Relaxed structures: ScZrIn

Films of ScZrIn with (10-10) faces were cut to different thicknesses. Each has the bulk's composition, and bare surfaces. The in-plane lattice was held at the bulk's, and all atoms relaxed.

ScZrIn (P63/mmc), relaxed in PBEsol:
{"group": "P6_3/mmc", "cell": {"a": 4.99, "c": 6.054}, "sites": [["In", "2d", "1/3", "2/3", 0.75], ["Sc", "2c", "1/3", "2/3", 0.25], ["Zr", "2a", 0, 0, 0]]}

ScZrIn (P63/mmc), relaxed in r2SCAN+D3(BJ)-ATM:
{"group": "P6_3/mmc", "cell": {"a": 5.018, "c": 6.127}, "sites": [["In", "2d", "1/3", "2/3", 0.75], ["Sc", "2c", "1/3", "2/3", 0.25], ["Zr", "2a", 0, 0, 0]]}

The (10-10) surface of ScZrIn (P63/mmc), 4.3 Å film, relaxed in r2SCAN:
6
Lattice="5.0369 0 0 0 6.1566 0 0 0 15.8808" pbc="T T F"
Sc 0 1.539 6.301
In 0 4.617 6.666
Zr 2.518 0 7.94
Zr 2.518 3.078 7.94
In 0 1.539 9.215
Sc 0 4.617 9.58

The (10-10) surface of ScZrIn (P63/mmc), 4.3 Å film, relaxed in PBEsol:
6
Lattice="4.9899 0 0 0 6.0539 0 0 0 15.8808" pbc="T T F"
Sc 0 1.513 6.319
In 0 4.54 6.682
Zr 2.495 0 7.94
Zr 2.495 3.027 7.94
In 0 1.513 9.199
Sc 0 4.54 9.562

The (10-10) surface of ScZrIn (P63/mmc), 4.3 Å film, relaxed in r2SCAN+D3(BJ)-ATM:
6
Lattice="5.0178 0 0 0 6.1271 0 0 0 15.8808" pbc="T T F"
Sc 0 1.532 6.296
In 0 4.595 6.666
Zr 2.509 0 7.94
Zr 2.509 3.064 7.94
In 0 1.532 9.214
Sc 0 4.595 9.585

The (10-10) surface of ScZrIn (P63/mmc), 8.6 Å film, relaxed in r2SCAN:
12
Lattice="5.0369 0 0 0 6.1566 0 0 0 20.2021" pbc="T T F"
Sc 0 1.539 6.461
In 0 4.617 6.553
Zr 2.518 3.166 7.821
Zr 2.518 6.068 7.821
In 0 1.539 9.378
Sc 0 4.617 9.439
Sc 2.518 1.539 10.763
In 2.518 4.617 10.824
Zr 0 0.088 12.381
Zr 0 2.99 12.381
In 2.518 1.539 13.649
Sc 2.518 4.617 13.741

The (10-10) surface of ScZrIn (P63/mmc), 8.6 Å film, relaxed in PBEsol:
12
Lattice="4.9899 0 0 0 6.0539 0 0 0 20.2021" pbc="T T F"
Sc 0 1.513 6.516
In 0 4.54 6.589
Zr 2.495 3.111 7.848
Zr 2.495 5.97 7.848
In 0 1.513 9.397
Sc 0 4.54 9.439
Sc 2.495 1.513 10.763
In 2.495 4.54 10.805
Zr 0 0.084 12.354
Zr 0 2.943 12.354
In 2.495 1.513 13.613
Sc 2.495 4.54 13.686

The (10-10) surface of ScZrIn (P63/mmc), 8.6 Å film, relaxed in r2SCAN+D3(BJ)-ATM:
12
Lattice="5.0178 0 0 0 6.1271 0 0 0 20.2021" pbc="T T F"
Sc 0 1.532 6.457
In 0 4.595 6.561
Zr 2.509 3.144 7.831
Zr 2.509 6.046 7.831
In 0 1.532 9.375
Sc 0 4.595 9.442
Sc 2.509 1.532 10.76
In 2.509 4.595 10.827
Zr 0 0.081 12.372
Zr 0 2.983 12.372
In 2.509 1.532 13.641
Sc 2.509 4.595 13.745

The (10-10) surface of ScZrIn (P63/mmc), 13.0 Å film, relaxed in r2SCAN:
18
Lattice="5.0369 0 0 0 6.1566 0 0 0 24.5233" pbc="T T F"
Sc 0 1.539 6.388
In 0 4.617 6.531
Zr 2.518 3.128 7.829
Zr 2.518 6.107 7.829
In 0 1.539 9.329
Sc 0 4.617 9.401
Sc 2.518 1.539 10.777
In 2.518 4.617 10.827
Zr 0 0 12.262
Zr 0 3.078 12.262
In 2.518 1.539 13.697
Sc 2.518 4.617 13.746
Sc 0 1.539 15.122
In 0 4.617 15.195
Zr 2.518 0.049 16.694
Zr 2.518 3.029 16.694
In 0 1.539 17.993
Sc 0 4.617 18.136

The (10-10) surface of ScZrIn (P63/mmc), 13.0 Å film, relaxed in PBEsol:
18
Lattice="4.9899 0 0 0 6.0539 0 0 0 24.5233" pbc="T T F"
Sc 0 1.513 6.478
In 0 4.54 6.59
Zr 2.495 3.089 7.876
Zr 2.495 5.992 7.876
In 0 1.513 9.372
Sc 0 4.54 9.429
Sc 2.495 1.513 10.795
In 2.495 4.54 10.836
Zr 0 0 12.262
Zr 0 3.027 12.262
In 2.495 1.513 13.688
Sc 2.495 4.54 13.728
Sc 0 1.513 15.094
In 0 4.54 15.151
Zr 2.495 0.062 16.647
Zr 2.495 2.965 16.647
In 0 1.513 17.933
Sc 0 4.54 18.045

The (10-10) surface of ScZrIn (P63/mmc), 13.0 Å film, relaxed in r2SCAN+D3(BJ)-ATM:
18
Lattice="5.0178 0 0 0 6.1271 0 0 0 24.5233" pbc="T T F"
Sc 0 1.532 6.397
In 0 4.595 6.544
Zr 2.509 3.109 7.844
Zr 2.509 6.082 7.844
In 0 1.532 9.336
Sc 0 4.595 9.41
Sc 2.509 1.532 10.784
In 2.509 4.595 10.831
Zr 0 0 12.262
Zr 0 3.064 12.262
In 2.509 1.532 13.692
Sc 2.509 4.595 13.74
Sc 0 1.532 15.113
In 0 4.595 15.187
Zr 2.509 0.045 16.679
Zr 2.509 3.018 16.679
In 0 1.532 17.979
Sc 0 4.595 18.127

The (10-10) surface of ScZrIn (P63/mmc), 17.3 Å film, relaxed in r2SCAN:
24
Lattice="5.0369 0 0 0 6.1566 0 0 0 28.8446" pbc="T T F"
Sc 0 1.539 6.413
In 0 4.617 6.528
Zr 2.518 3.153 7.801
Zr 2.518 6.082 7.801
In 0 1.539 9.338
Sc 0 4.617 9.418
Sc 2.518 1.539 10.767
In 2.518 4.617 10.761
Zr 0 0.112 12.308
Zr 0 2.967 12.308
Sc 2.518 4.617 13.629
In 2.518 1.539 13.688
Sc 0 1.539 15.216
In 0 4.617 15.156
Zr 2.518 3.19 16.537
Zr 2.518 6.045 16.537
In 0 1.539 18.084
Sc 0 4.617 18.077
Sc 2.518 1.539 19.427
In 2.518 4.617 19.506
Zr 0 0.074 21.044
Zr 0 3.004 21.044
In 2.518 1.539 22.317
Sc 2.518 4.617 22.432

The (10-10) surface of ScZrIn (P63/mmc), 17.3 Å film, relaxed in PBEsol:
24
Lattice="4.9899 0 0 0 6.0539 0 0 0 28.8446" pbc="T T F"
Sc 0 1.513 6.509
In 0 4.54 6.602
Zr 2.495 3.104 7.866
Zr 2.495 5.977 7.866
In 0 1.513 9.393
Sc 0 4.54 9.455
Sc 2.495 1.513 10.795
In 2.495 4.54 10.794
Zr 0 0.096 12.317
Zr 0 2.93 12.317
Sc 2.495 4.54 13.644
In 2.495 1.513 13.691
Sc 0 1.513 15.2
In 0 4.54 15.154
Zr 2.495 3.123 16.528
Zr 2.495 5.957 16.528
Sc 0 4.54 18.05
In 0 1.513 18.05
Sc 2.495 1.513 19.39
In 2.495 4.54 19.451
Zr 0 0.077 20.978
Zr 0 2.95 20.978
In 2.495 1.513 22.243
Sc 2.495 4.54 22.336

The (10-10) surface of ScZrIn (P63/mmc), 17.3 Å film, relaxed in r2SCAN+D3(BJ)-ATM:
24
Lattice="5.0178 0 0 0 6.1271 0 0 0 28.8446" pbc="T T F"
Sc 0 1.532 6.427
In 0 4.595 6.548
Zr 2.509 3.134 7.823
Zr 2.509 6.056 7.823
In 0 1.532 9.351
Sc 0 4.595 9.433
Sc 2.509 1.532 10.778
In 2.509 4.595 10.775
Zr 0 0.108 12.311
Zr 0 2.955 12.311
Sc 2.509 4.595 13.633
In 2.509 1.532 13.69
Sc 0 1.532 15.211
In 0 4.595 15.154
Zr 2.509 3.172 16.534
Zr 2.509 6.019 16.534
In 0 1.532 18.069
Sc 0 4.595 18.066
Sc 2.509 1.532 19.412
In 2.509 4.595 19.493
Zr 0 0.071 21.022
Zr 0 2.993 21.022
In 2.509 1.532 22.296
Sc 2.509 4.595 22.418
